Relaxed structures: Ti4NiRh

Biaxial strain was applied to Ti4NiRh in the (001) plane. Positive strain is tensile. The atoms and the rest of the lattice relaxed, so that the only stress is the imposed one.

Ti4NiRh (P4/mmm), -1% biaxial strain in the (001) plane, relaxed in r2SCAN (VASP):
{"group": "P4/mmm", "cell": {"a": 2.999, "c": 9.843}, "sites": [["Ni", "1a", 0, 0, 0], ["Rh", "1d", 0.5, 0.5, 0.5], ["Ti", "2g", 0, 0, 0.3358], ["Ti", "2h", 0.5, 0.5, 0.1543]]}

Ti4NiRh (P4/mmm), -1% biaxial strain in the (001) plane, relaxed in PBEsol (VASP):
{"group": "P4/mmm", "cell": {"a": 2.978, "c": 9.704}, "sites": [["Ni", "1a", 0, 0, 0], ["Rh", "1d", 0.5, 0.5, 0.5], ["Ti", "2g", 0, 0, 0.3352], ["Ti", "2h", 0.5, 0.5, 0.1546]]}

Ti4NiRh (P4/mmm), -2% biaxial strain in the (001) plane, relaxed in r2SCAN (VASP):
{"group": "P4/mmm", "cell": {"a": 2.968, "c": 9.97}, "sites": [["Ni", "1a", 0, 0, 0], ["Rh", "1d", 0.5, 0.5, 0.5], ["Ti", "2g", 0, 0, 0.3361], ["Ti", "2h", 0.5, 0.5, 0.1542]]}

Ti4NiRh (P4/mmm), -2% biaxial strain in the (001) plane, relaxed in PBEsol (VASP):
{"group": "P4/mmm", "cell": {"a": 2.948, "c": 9.834}, "sites": [["Ni", "1a", 0, 0, 0], ["Rh", "1d", 0.5, 0.5, 0.5], ["Ti", "2g", 0, 0, 0.3354], ["Ti", "2h", 0.5, 0.5, 0.1545]]}

Ti4NiRh (P4/mmm), -3% biaxial strain in the (001) plane, relaxed in r2SCAN (VASP):
{"group": "P4/mmm", "cell": {"a": 2.938, "c": 10.119}, "sites": [["Ni", "1a", 0, 0, 0], ["Rh", "1d", 0.5, 0.5, 0.5], ["Ti", "2g", 0, 0, 0.3364], ["Ti", "2h", 0.5, 0.5, 0.1542]]}

Ti4NiRh (P4/mmm), -3% biaxial strain in the (001) plane, relaxed in PBEsol (VASP):
{"group": "P4/mmm", "cell": {"a": 2.918, "c": 9.981}, "sites": [["Ni", "1a", 0, 0, 0], ["Rh", "1d", 0.5, 0.5, 0.5], ["Ti", "2g", 0, 0, 0.3357], ["Ti", "2h", 0.5, 0.5, 0.1545]]}

Ti4NiRh (P4/mmm), -3% biaxial strain in the (001) plane, other dimensions held, relaxed in r2SCAN (VASP):
{"group": "P4/mmm", "cell": {"a": 2.938, "c": 9.729}, "sites": [["Ni", "1a", 0, 0, 0], ["Rh", "1d", 0.5, 0.5, 0.5], ["Ti", "2g", 0, 0, 0.3347], ["Ti", "2h", 0.5, 0.5, 0.1541]]}

Ti4NiRh (P4/mmm), -3% biaxial strain in the (001) plane, other dimensions held, relaxed in PBEsol (VASP):
{"group": "P4/mmm", "cell": {"a": 2.918, "c": 9.59}, "sites": [["Ni", "1a", 0, 0, 0], ["Rh", "1d", 0.5, 0.5, 0.5], ["Ti", "2g", 0, 0, 0.3341], ["Ti", "2h", 0.5, 0.5, 0.1545]]}
